Relaxed structures: LiSb3O8

In LiSb3O8 at 3 GPa, every O atom was replaced by S or Se. Each began in the structure of LiSb3O8, and the atoms and the lattice relaxed at 3 GPa within its symmetry.

LiSb3S8 (P21/c), at 3 GPa, relaxed in PBEsol (VASP):
{"group": "P2_1/c", "cell": {"a": 7.129, "b": 5.58, "c": 12.319, "beta": 91.46}, "sites": [["Li", "2a", 0, 0, 0], ["S", "4e", 0.0627, 0.7358, 0.8452], ["S", "4e", 0.2435, 0.7295, 0.0865], ["S", "4e", 0.2593, 0.2071, 0.9235], ["S", "4e", 0.4776, 0.2125, 0.1579], ["Sb", "2d", 0.5, 0, 0.5], ["Sb", "4e", 0.2196, 0.0556, 0.7359]]}

LiSb3Se8 (P21/c), at 3 GPa, relaxed in PBEsol (VASP):
{"group": "P2_1/c", "cell": {"a": 9.279, "b": 4.342, "c": 14.134, "beta": 100.67}, "sites": [["Li", "2a", 0, 0, 0], ["Sb", "2d", 0.5, 0, 0.5], ["Sb", "4e", 0.1875, 0.7014, 0.7819], ["Se", "4e", 0.0643, 0.2342, 0.6597], ["Se", "4e", 0.2324, 0.2498, 0.4179], ["Se", "4e", 0.3045, 0.6853, 0.5858], ["Se", "4e", 0.4483, 0.2004, 0.1723]]}
